Cs2KBr3 (P-3m1)

The starting structure is a calculated one from the Open Quantum Materials Database.

HSE06: hybrid DFT (VASP), gave the structure
G0W0@HSE06: many-body GW (VASP), at the HSE06 geometry
r2SCAN: meta-GGA DFT (VASP), relaxed for itself

Computing times, on virtual CPUs of a shared Intel Xeon server
Method | k-points | One run
HSE06 (VASP) | 5×5×2 | not given
r2SCAN (VASP) | 6×6×2 | not given
rSCAN (GPAW) | 6×6×2 | 2.2 min on 2 CPUs
MS0 (VASP) | 6×6×2 | not given
HSE03 (VASP) | 4×4×1 | not given
G0W0@HSE06 (VASP) | 3×3×1 | not given
evGW@r2SCAN (VASP) | 3×3×1 | not given
G0W0+BSE (VASP) | 5×5×2 | not given
One run is the wall time to compute the 6-atom cell from scratch, at fixed geometry with those k-points, plus any analysis of its bands, orbitals and charges, which differs between methods. Semilocal runs correct the energies, forces and stresses of HSE06 (VASP) for a coarse k-mesh, and a single run's time leaves them out. The time of a method with +BSE in its name includes its semilocal bands and screening, but not the run whose gap it borrows.

The G0W0@HSE06 gap is rough, as its basis and k-mesh aren't fully converged. The formation energy's elemental references include the Br2 molecule.

The crystal is trigonal (P-3m1). Its primitive cell in fractional coordinates:
a, b, c = 5.022, 5.022, 12.404 Å; α, β, γ = 90°, 90°, 120°
K 0 0 0
Br 0 0 0.5
Br 0.3333 0.6667 0.8548
Br 0.6667 0.3333 0.1452
Cs 0.3333 0.6667 0.3227
Cs 0.6667 0.3333 0.6773

Cs has 6 Br at 3.64 Å; K has 6 Br at 3.41 Å.

At 0 K, PBEsol in the program VASP finds no imaginary vibration at the zone centre.

Band gap (eV): HSE06 gives 5.40, G0W0@HSE06 gives 7.11, r2SCAN gives 4.86
Formation energy (eV/atom): HSE06 gives −1.946, r2SCAN gives −2.093
Volume per atom (Å³): HSE06 gives 45.15, r2SCAN gives 44.32
Harmonic-mean electron mass (m_e): r2SCAN gives 0.388

In HSE06 the gap is direct; the valence edge is mainly Br p. evGW@r2SCAN tends to overestimate gaps. The self-consistent evGW@r2SCAN in the program VASP gives a band gap of 7.70 eV. Local-orbital LDA in the program SIESTA disagrees on the volume per atom, giving 39.44 Å³. Excitons were added by the Bethe-Salpeter equation (G0W0+BSE, in VASP), on PBEsol bands moved rigidly to the gap of G0W0@HSE06. The equation's k-mesh and limited bands can put its refractive index 5% off, or 10% near the absorption edge. Too narrow a borrowed gap puts the excitons too low by as much, and an index too high. In G0W0+BSE, the mean refractive index at 589 nm is 1.66.